Relaxed structures: Mg2Pb2SnS5

Hydrostatic pressure was applied to Mg2Pb2SnS5. The atoms and the lattice relaxed at each pressure.

Mg2Pb2SnS5 (R3m), relaxed in SOGGA (VASP):
{"group": "R3m", "cell": {"a": 3.92, "c": 49.036}, "sites": [["Mg", "3a", 0, 0, 0.3989], ["Mg", "3a", 0, 0, 0.6006], ["Pb", "3a", 0, 0, 0.7981], ["Pb", "3a", 0, 0, 0.9997], ["S", "3a", 0, 0, 0.0934], ["S", "3a", 0, 0, 0.2951], ["S", "3a", 0, 0, 0.5017], ["S", "3a", 0, 0, 0.7041], ["S", "3a", 0, 0, 0.9055], ["Sn", "3a", 0, 0, 0.203]]}

Mg2Pb2SnS5 (R3m), relaxed in r2SCAN+SOC (our DFT code):
{"group": "R3m", "cell": {"a": 3.962, "c": 49.837}, "sites": [["Mg", "3a", 0, 0, 0.3993], ["Mg", "3a", 0, 0, 0.6011], ["Pb", "3a", 0, 0, 0.0003], ["Pb", "3a", 0, 0, 0.2019], ["S", "3a", 0, 0, 0.0944], ["S", "3a", 0, 0, 0.2959], ["S", "3a", 0, 0, 0.4983], ["S", "3a", 0, 0, 0.7051], ["S", "3a", 0, 0, 0.9068], ["Sn", "3a", 0, 0, 0.797]]}

Mg2Pb2SnS5 (R3m), relaxed in r2SCANh (our DFT code):
{"group": "R3m", "cell": {"a": 3.962, "c": 49.774}, "sites": [["Mg", "3a", 0, 0, 0.3989], ["Mg", "3a", 0, 0, 0.6007], ["Pb", "3a", 0, 0, 0.798], ["Pb", "3a", 0, 0, 0.9997], ["S", "3a", 0, 0, 0.0933], ["S", "3a", 0, 0, 0.2951], ["S", "3a", 0, 0, 0.5016], ["S", "3a", 0, 0, 0.704], ["S", "3a", 0, 0, 0.9056], ["Sn", "3a", 0, 0, 0.203]]}

Mg2Pb2SnS5 (R3m), relaxed in LDA (SIESTA):
{"group": "R3m", "cell": {"a": 3.93, "c": 48.944}, "sites": [["Mg", "3a", 0, 0, 0.3988], ["Mg", "3a", 0, 0, 0.6007], ["Pb", "3a", 0, 0, 0.7979], ["Pb", "3a", 0, 0, 0.9997], ["S", "3a", 0, 0, 0.0932], ["S", "3a", 0, 0, 0.295], ["S", "3a", 0, 0, 0.5017], ["S", "3a", 0, 0, 0.7042], ["S", "3a", 0, 0, 0.9058], ["Sn", "3a", 0, 0, 0.2031]]}

Mg2Pb2SnS5 (R3m), at 1 GPa, relaxed in r2SCAN (our DFT code):
{"group": "R3m", "cell": {"a": 3.944, "c": 49.641}, "sites": [["Mg", "3a", 0, 0, 0.3988], ["Mg", "3a", 0, 0, 0.6007], ["Pb", "3a", 0, 0, 0.798], ["Pb", "3a", 0, 0, 0.9997], ["S", "3a", 0, 0, 0.0933], ["S", "3a", 0, 0, 0.295], ["S", "3a", 0, 0, 0.5017], ["S", "3a", 0, 0, 0.7041], ["S", "3a", 0, 0, 0.9057], ["Sn", "3a", 0, 0, 0.203]]}

Mg2Pb2SnS5 (R3m), at 1 GPa, relaxed in PBEsol (our DFT code):
{"group": "R3m", "cell": {"a": 3.918, "c": 49.032}, "sites": [["Mg", "3a", 0, 0, 0.3988], ["Mg", "3a", 0, 0, 0.6006], ["Pb", "3a", 0, 0, 0.798], ["Pb", "3a", 0, 0, 0.9997], ["S", "3a", 0, 0, 0.0934], ["S", "3a", 0, 0, 0.2951], ["S", "3a", 0, 0, 0.5017], ["S", "3a", 0, 0, 0.7041], ["S", "3a", 0, 0, 0.9056], ["Sn", "3a", 0, 0, 0.203]]}

Mg2Pb2SnS5 (R3m), at 1 GPa, relaxed in SOGGA (VASP):
{"group": "R3m", "cell": {"a": 3.9, "c": 48.842}, "sites": [["Mg", "3a", 0, 0, 0.3994], ["Mg", "3a", 0, 0, 0.6011], ["Pb", "3a", 0, 0, 0.0003], ["Pb", "3a", 0, 0, 0.2019], ["S", "3a", 0, 0, 0.0945], ["S", "3a", 0, 0, 0.2959], ["S", "3a", 0, 0, 0.4982], ["S", "3a", 0, 0, 0.705], ["S", "3a", 0, 0, 0.9066], ["Sn", "3a", 0, 0, 0.797]]}

Mg2Pb2SnS5 (R3m), at 1 GPa, relaxed in r2SCAN+SOC (our DFT code):
{"group": "R3m", "cell": {"a": 3.941, "c": 49.631}, "sites": [["Mg", "3a", 0, 0, 0.3989], ["Mg", "3a", 0, 0, 0.6007], ["Pb", "3a", 0, 0, 0.798], ["Pb", "3a", 0, 0, 0.9997], ["S", "3a", 0, 0, 0.0932], ["S", "3a", 0, 0, 0.2949], ["S", "3a", 0, 0, 0.5018], ["S", "3a", 0, 0, 0.7041], ["S", "3a", 0, 0, 0.9056], ["Sn", "3a", 0, 0, 0.203]]}

Mg2Pb2SnS5 (R3m), at 1 GPa, relaxed in HSE06 (our DFT code):
{"group": "R3m", "cell": {"a": 3.945, "c": 49.431}, "sites": [["Mg", "3a", 0, 0, 0.3988], ["Mg", "3a", 0, 0, 0.6007], ["Pb", "3a", 0, 0, 0.7979], ["Pb", "3a", 0, 0, 0.9997], ["S", "3a", 0, 0, 0.0933], ["S", "3a", 0, 0, 0.2951], ["S", "3a", 0, 0, 0.5015], ["S", "3a", 0, 0, 0.7041], ["S", "3a", 0, 0, 0.9057], ["Sn", "3a", 0, 0, 0.2031]]}

Mg2Pb2SnS5 (R3m), at 1 GPa, relaxed in r2SCANh (our DFT code):
{"group": "R3m", "cell": {"a": 3.941, "c": 49.571}, "sites": [["Mg", "3a", 0, 0, 0.3988], ["Mg", "3a", 0, 0, 0.6007], ["Pb", "3a", 0, 0, 0.7979], ["Pb", "3a", 0, 0, 0.9997], ["S", "3a", 0, 0, 0.0933], ["S", "3a", 0, 0, 0.2951], ["S", "3a", 0, 0, 0.5016], ["S", "3a", 0, 0, 0.7041], ["S", "3a", 0, 0, 0.9057], ["Sn", "3a", 0, 0, 0.2031]]}

Mg2Pb2SnS5 (R3m), at 1 GPa, relaxed in LDA (SIESTA):
{"group": "R3m", "cell": {"a": 3.911, "c": 48.747}, "sites": [["Mg", "3a", 0, 0, 0.3988], ["Mg", "3a", 0, 0, 0.6007], ["Pb", "3a", 0, 0, 0.7979], ["Pb", "3a", 0, 0, 0.9997], ["S", "3a", 0, 0, 0.0931], ["S", "3a", 0, 0, 0.2949], ["S", "3a", 0, 0, 0.5017], ["S", "3a", 0, 0, 0.7042], ["S", "3a", 0, 0, 0.9058], ["Sn", "3a", 0, 0, 0.2031]]}

Mg2Pb2SnS5 (R3m), at 2 GPa, relaxed in r2SCAN (our DFT code):
{"group": "R3m", "cell": {"a": 3.924, "c": 49.449}, "sites": [["Mg", "3a", 0, 0, 0.3988], ["Mg", "3a", 0, 0, 0.6007], ["Pb", "3a", 0, 0, 0.798], ["Pb", "3a", 0, 0, 0.9997], ["S", "3a", 0, 0, 0.0932], ["S", "3a", 0, 0, 0.295], ["S", "3a", 0, 0, 0.5017], ["S", "3a", 0, 0, 0.7041], ["S", "3a", 0, 0, 0.9057], ["Sn", "3a", 0, 0, 0.2031]]}

Mg2Pb2SnS5 (R3m), at 2 GPa, relaxed in PBEsol (our DFT code):
{"group": "R3m", "cell": {"a": 3.899, "c": 48.843}, "sites": [["Mg", "3a", 0, 0, 0.3988], ["Mg", "3a", 0, 0, 0.6006], ["Pb", "3a", 0, 0, 0.798], ["Pb", "3a", 0, 0, 0.9997], ["S", "3a", 0, 0, 0.0933], ["S", "3a", 0, 0, 0.295], ["S", "3a", 0, 0, 0.5017], ["S", "3a", 0, 0, 0.7041], ["S", "3a", 0, 0, 0.9056], ["Sn", "3a", 0, 0, 0.2031]]}

Mg2Pb2SnS5 (R3m), at 2 GPa, relaxed in SOGGA (VASP):
{"group": "R3m", "cell": {"a": 3.88, "c": 48.676}, "sites": [["Mg", "3a", 0, 0, 0.3988], ["Mg", "3a", 0, 0, 0.6006], ["Pb", "3a", 0, 0, 0.798], ["Pb", "3a", 0, 0, 0.9997], ["S", "3a", 0, 0, 0.0933], ["S", "3a", 0, 0, 0.295], ["S", "3a", 0, 0, 0.5018], ["S", "3a", 0, 0, 0.7041], ["S", "3a", 0, 0, 0.9056], ["Sn", "3a", 0, 0, 0.2031]]}

Mg2Pb2SnS5 (R3m), at 2 GPa, relaxed in r2SCAN+SOC (our DFT code):
{"group": "R3m", "cell": {"a": 3.921, "c": 49.438}, "sites": [["Mg", "3a", 0, 0, 0.3993], ["Mg", "3a", 0, 0, 0.6011], ["Pb", "3a", 0, 0, 0.0003], ["Pb", "3a", 0, 0, 0.202], ["S", "3a", 0, 0, 0.0943], ["S", "3a", 0, 0, 0.2958], ["S", "3a", 0, 0, 0.4982], ["S", "3a", 0, 0, 0.7051], ["S", "3a", 0, 0, 0.9069], ["Sn", "3a", 0, 0, 0.797]]}

Mg2Pb2SnS5 (R3m), at 2 GPa, relaxed in HSE06 (our DFT code):
{"group": "R3m", "cell": {"a": 3.925, "c": 49.237}, "sites": [["Mg", "3a", 0, 0, 0.3988], ["Mg", "3a", 0, 0, 0.6007], ["Pb", "3a", 0, 0, 0.7979], ["Pb", "3a", 0, 0, 0.9997], ["S", "3a", 0, 0, 0.0932], ["S", "3a", 0, 0, 0.2951], ["S", "3a", 0, 0, 0.5016], ["S", "3a", 0, 0, 0.7041], ["S", "3a", 0, 0, 0.9058], ["Sn", "3a", 0, 0, 0.2031]]}

Mg2Pb2SnS5 (R3m), at 2 GPa, relaxed in r2SCANh (our DFT code):
{"group": "R3m", "cell": {"a": 3.921, "c": 49.384}, "sites": [["Mg", "3a", 0, 0, 0.3988], ["Mg", "3a", 0, 0, 0.6007], ["Pb", "3a", 0, 0, 0.7979], ["Pb", "3a", 0, 0, 0.9997], ["S", "3a", 0, 0, 0.0932], ["S", "3a", 0, 0, 0.295], ["S", "3a", 0, 0, 0.5016], ["S", "3a", 0, 0, 0.7041], ["S", "3a", 0, 0, 0.9057], ["Sn", "3a", 0, 0, 0.2031]]}

Mg2Pb2SnS5 (R3m), at 2 GPa, relaxed in LDA (SIESTA):
{"group": "R3m", "cell": {"a": 3.892, "c": 48.561}, "sites": [["Mg", "3a", 0, 0, 0.3993], ["Mg", "3a", 0, 0, 0.6012], ["Pb", "3a", 0, 0, 0.0003], ["Pb", "3a", 0, 0, 0.2021], ["S", "3a", 0, 0, 0.0941], ["S", "3a", 0, 0, 0.2957], ["S", "3a", 0, 0, 0.4983], ["S", "3a", 0, 0, 0.7051], ["S", "3a", 0, 0, 0.9069], ["Sn", "3a", 0, 0, 0.7969]]}

Mg2Pb2SnS5 (R3m), at 3 GPa, relaxed in r2SCAN (our DFT code):
{"group": "R3m", "cell": {"a": 3.905, "c": 49.273}, "sites": [["Mg", "3a", 0, 0, 0.3988], ["Mg", "3a", 0, 0, 0.6007], ["Pb", "3a", 0, 0, 0.7979], ["Pb", "3a", 0, 0, 0.9997], ["S", "3a", 0, 0, 0.0932], ["S", "3a", 0, 0, 0.2949], ["S", "3a", 0, 0, 0.5017], ["S", "3a", 0, 0, 0.7042], ["S", "3a", 0, 0, 0.9058], ["Sn", "3a", 0, 0, 0.2031]]}

Mg2Pb2SnS5 (R3m), at 3 GPa, relaxed in PBEsol (our DFT code):
{"group": "R3m", "cell": {"a": 3.88, "c": 48.68}, "sites": [["Mg", "3a", 0, 0, 0.3994], ["Mg", "3a", 0, 0, 0.6012], ["Pb", "3a", 0, 0, 0.0003], ["Pb", "3a", 0, 0, 0.202], ["S", "3a", 0, 0, 0.0943], ["S", "3a", 0, 0, 0.2958], ["S", "3a", 0, 0, 0.4982], ["S", "3a", 0, 0, 0.705], ["S", "3a", 0, 0, 0.9068], ["Sn", "3a", 0, 0, 0.7969]]}

Mg2Pb2SnS5 (R3m), at 3 GPa, relaxed in SOGGA (VASP):
{"group": "R3m", "cell": {"a": 3.86, "c": 48.534}, "sites": [["Mg", "3a", 0, 0, 0.3994], ["Mg", "3a", 0, 0, 0.6012], ["Pb", "3a", 0, 0, 0.0003], ["Pb", "3a", 0, 0, 0.202], ["S", "3a", 0, 0, 0.0944], ["S", "3a", 0, 0, 0.2958], ["S", "3a", 0, 0, 0.4981], ["S", "3a", 0, 0, 0.7051], ["S", "3a", 0, 0, 0.9068], ["Sn", "3a", 0, 0, 0.7969]]}

Mg2Pb2SnS5 (R3m), at 3 GPa, relaxed in r2SCAN+SOC (our DFT code):
{"group": "R3m", "cell": {"a": 3.902, "c": 49.258}, "sites": [["Mg", "3a", 0, 0, 0.3989], ["Mg", "3a", 0, 0, 0.6007], ["Pb", "3a", 0, 0, 0.798], ["Pb", "3a", 0, 0, 0.9997], ["S", "3a", 0, 0, 0.0931], ["S", "3a", 0, 0, 0.2948], ["S", "3a", 0, 0, 0.5019], ["S", "3a", 0, 0, 0.7042], ["S", "3a", 0, 0, 0.9057], ["Sn", "3a", 0, 0, 0.203]]}

Mg2Pb2SnS5 (R3m), at 3 GPa, relaxed in HSE06 (our DFT code):
{"group": "R3m", "cell": {"a": 3.906, "c": 49.056}, "sites": [["Mg", "3a", 0, 0, 0.3988], ["Mg", "3a", 0, 0, 0.6007], ["Pb", "3a", 0, 0, 0.7979], ["Pb", "3a", 0, 0, 0.9997], ["S", "3a", 0, 0, 0.0932], ["S", "3a", 0, 0, 0.295], ["S", "3a", 0, 0, 0.5016], ["S", "3a", 0, 0, 0.7041], ["S", "3a", 0, 0, 0.9058], ["Sn", "3a", 0, 0, 0.2032]]}

Mg2Pb2SnS5 (R3m), at 3 GPa, relaxed in r2SCANh (our DFT code):
{"group": "R3m", "cell": {"a": 3.902, "c": 49.208}, "sites": [["Mg", "3a", 0, 0, 0.3993], ["Mg", "3a", 0, 0, 0.6012], ["Pb", "3a", 0, 0, 0.0003], ["Pb", "3a", 0, 0, 0.2021], ["S", "3a", 0, 0, 0.0942], ["S", "3a", 0, 0, 0.2959], ["S", "3a", 0, 0, 0.4983], ["S", "3a", 0, 0, 0.705], ["S", "3a", 0, 0, 0.9068], ["Sn", "3a", 0, 0, 0.7969]]}

Mg2Pb2SnS5 (R3m), at 3 GPa, relaxed in LDA (SIESTA):
{"group": "R3m", "cell": {"a": 3.875, "c": 48.39}, "sites": [["Mg", "3a", 0, 0, 0.3993], ["Mg", "3a", 0, 0, 0.6013], ["Pb", "3a", 0, 0, 0.0003], ["Pb", "3a", 0, 0, 0.2021], ["S", "3a", 0, 0, 0.0941], ["S", "3a", 0, 0, 0.2957], ["S", "3a", 0, 0, 0.4982], ["S", "3a", 0, 0, 0.7051], ["S", "3a", 0, 0, 0.907], ["Sn", "3a", 0, 0, 0.7968]]}

Mg2Pb2SnS5 (R3m), at 4 GPa, relaxed in r2SCAN (our DFT code):
{"group": "R3m", "cell": {"a": 3.887, "c": 49.109}, "sites": [["Mg", "3a", 0, 0, 0.3993], ["Mg", "3a", 0, 0, 0.6012], ["Pb", "3a", 0, 0, 0.0003], ["Pb", "3a", 0, 0, 0.2021], ["S", "3a", 0, 0, 0.0942], ["S", "3a", 0, 0, 0.2958], ["S", "3a", 0, 0, 0.4982], ["S", "3a", 0, 0, 0.7051], ["S", "3a", 0, 0, 0.9069], ["Sn", "3a", 0, 0, 0.7969]]}

Mg2Pb2SnS5 (R3m), at 4 GPa, relaxed in PBEsol (our DFT code):
{"group": "R3m", "cell": {"a": 3.862, "c": 48.516}, "sites": [["Mg", "3a", 0, 0, 0.3994], ["Mg", "3a", 0, 0, 0.6012], ["Pb", "3a", 0, 0, 0.0003], ["Pb", "3a", 0, 0, 0.202], ["S", "3a", 0, 0, 0.0943], ["S", "3a", 0, 0, 0.2958], ["S", "3a", 0, 0, 0.4982], ["S", "3a", 0, 0, 0.7051], ["S", "3a", 0, 0, 0.9068], ["Sn", "3a", 0, 0, 0.7969]]}

Mg2Pb2SnS5 (R3m), at 4 GPa, relaxed in SOGGA (VASP):
{"group": "R3m", "cell": {"a": 3.842, "c": 48.387}, "sites": [["Mg", "3a", 0, 0, 0.3994], ["Mg", "3a", 0, 0, 0.6012], ["Pb", "3a", 0, 0, 0.0003], ["Pb", "3a", 0, 0, 0.202], ["S", "3a", 0, 0, 0.0943], ["S", "3a", 0, 0, 0.2958], ["S", "3a", 0, 0, 0.4981], ["S", "3a", 0, 0, 0.7051], ["S", "3a", 0, 0, 0.9068], ["Sn", "3a", 0, 0, 0.7969]]}

Mg2Pb2SnS5 (R3m), at 4 GPa, relaxed in r2SCAN+SOC (our DFT code):
{"group": "R3m", "cell": {"a": 3.884, "c": 49.09}, "sites": [["Mg", "3a", 0, 0, 0.3993], ["Mg", "3a", 0, 0, 0.6012], ["Pb", "3a", 0, 0, 0.0003], ["Pb", "3a", 0, 0, 0.202], ["S", "3a", 0, 0, 0.0943], ["S", "3a", 0, 0, 0.2958], ["S", "3a", 0, 0, 0.4981], ["S", "3a", 0, 0, 0.7052], ["S", "3a", 0, 0, 0.9069], ["Sn", "3a", 0, 0, 0.7969]]}

Mg2Pb2SnS5 (R3m), at 4 GPa, relaxed in HSE06 (our DFT code):
{"group": "R3m", "cell": {"a": 3.888, "c": 48.889}, "sites": [["Mg", "3a", 0, 0, 0.3988], ["Mg", "3a", 0, 0, 0.6007], ["Pb", "3a", 0, 0, 0.7978], ["Pb", "3a", 0, 0, 0.9997], ["S", "3a", 0, 0, 0.0931], ["S", "3a", 0, 0, 0.295], ["S", "3a", 0, 0, 0.5016], ["S", "3a", 0, 0, 0.7042], ["S", "3a", 0, 0, 0.9058], ["Sn", "3a", 0, 0, 0.2032]]}

Mg2Pb2SnS5 (R3m), at 4 GPa, relaxed in r2SCANh (our DFT code):
{"group": "R3m", "cell": {"a": 3.885, "c": 49.046}, "sites": [["Mg", "3a", 0, 0, 0.3993], ["Mg", "3a", 0, 0, 0.6012], ["Pb", "3a", 0, 0, 0.0003], ["Pb", "3a", 0, 0, 0.2021], ["S", "3a", 0, 0, 0.0942], ["S", "3a", 0, 0, 0.2958], ["S", "3a", 0, 0, 0.4983], ["S", "3a", 0, 0, 0.705], ["S", "3a", 0, 0, 0.9068], ["Sn", "3a", 0, 0, 0.7969]]}

Mg2Pb2SnS5 (R3m), at 4 GPa, relaxed in LDA (SIESTA):
{"group": "R3m", "cell": {"a": 3.858, "c": 48.244}, "sites": [["Mg", "3a", 0, 0, 0.3987], ["Mg", "3a", 0, 0, 0.6007], ["Pb", "3a", 0, 0, 0.7979], ["Pb", "3a", 0, 0, 0.9997], ["S", "3a", 0, 0, 0.093], ["S", "3a", 0, 0, 0.2948], ["S", "3a", 0, 0, 0.5018], ["S", "3a", 0, 0, 0.7043], ["S", "3a", 0, 0, 0.906], ["Sn", "3a", 0, 0, 0.2032]]}
